Trigonal PdPbF6 from first principles

The starting structure is a calculated one, made by putting other elements into a structure from the Materials Project or the Crystallography Open Database and relaxing it with the learned potential PET-OMat. Relaxed with PBEsol (VASP) in place of PBEsol (our DFT code), this cell has proportions that differ by 2%, so its geometry is uncertain.

Our DFT code relaxed the cell in r2SCAN, with our DFT code's soft PAW datasets, plane waves to 500 eV, Gaussian smearing of 0.02 eV. That geometry also served for G0W0@HSE06 (VASP).

Computing times, on virtual CPUs of a shared Intel Xeon server
Method | k-points | One run
r2SCAN (our DFT code) | 5×5×5 | 34 s on 1 CPU
MS2 (VASP) | 5×5×5 | not given
HSE06 (our DFT code) | 3×3×3 | 42 s on 1 CPU
HSE12s+SOC (our DFT code) | 3×3×3 | 3 min on 2 CPUs
G0W0@HSE06 (VASP) | 2×2×2 | not given
evGW0@r2SCAN (VASP) | 2×2×2 | not given
G0W0+BSE (VASP) | 5×5×5 | not given
One run is the wall time to compute the 8-atom cell from scratch, at fixed geometry with those k-points, plus any analysis of its bands, orbitals and charges, which differs between methods. Semilocal runs correct the energies, forces and stresses of HSE06 (our DFT code) and HSE12s+SOC (our DFT code) for a coarse k-mesh, and a single run's time leaves them out. The time of a method with +BSE in its name includes its semilocal bands and screening, but not the run whose gap it borrows.

The G0W0@HSE06 gap is rough, as its basis and k-mesh aren't fully converged. Spin-orbit coupling is left out of the properties listed below, though the crystal holds Pb.

The crystal is trigonal (R-3). Its primitive cell in fractional coordinates:
a, b, c = 5.914, 5.914, 5.914 Å; α, β, γ = 53.35°, 53.35°, 53.35°
F 0.8822 0.3003 0.54
F 0.1178 0.6997 0.46
F 0.3003 0.54 0.8822
F 0.6997 0.46 0.1178
F 0.54 0.8822 0.3003
F 0.46 0.1178 0.6997
Pd 0.5 0.5 0.5
Pb 0 0 0

At 0 K, r2SCAN finds no imaginary vibration at the zone centre, though the machine-learned potential PET-MAD-S 1.6+D3(BJ) finds it unstable, with imaginary vibration in a supercell of 64 atoms (down to 36i cm⁻¹).

Method | Band gap (eV) | Formation energy (eV/atom) | Volume per atom (Å³) | Mean static permittivity
r2SCAN | 2.02 | −1.921 | 15.43 | 10.2
G0W0@HSE06 | 5.29 | n/a | n/a | n/a

In r2SCAN the gap is indirect; the valence edge is mainly F p and Pd d; the conduction edge is mainly Pd d and F p. In VASP, PBEsol gives a volume per atom of 15.69 Å³ (while in our DFT code it gives 16.24 Å³). The self-consistent evGW0@r2SCAN in the program VASP gives a band gap of 5.04 eV. The hybrid HSE12s+SOC in our DFT code disagrees on the volume per atom, giving 19.17 Å³. The hybrid HSE06 in our DFT code disagrees on the volume per atom, giving 18.29 Å³. PBEsol+DMFT in the program w2dynamics has no result, as its self-consistent loop didn't settle. Excitons were added by the Bethe-Salpeter equation (G0W0+BSE, in VASP), on r2SCAN bands moved rigidly to the gap of G0W0@HSE06. In tests, such excitons' binding energies lay 10 to 90% above those of published calculations. The ions are held still. In a polar crystal their screening weakens the real binding, at times severalfold if it is well under 1 eV. The equation's k-mesh and limited bands can put its refractive index 5% off, or 10% near the absorption edge. Too narrow a borrowed gap puts the excitons too low by as much, and an index too high. In G0W0+BSE, the lowest direct exciton's binding energy is 2.95 eV, the lowest bright exciton's energy is 4.56 eV and the mean refractive index at 589 nm is 1.84. The binding energy counts from the smallest direct gap, and that exciton is dark or weak.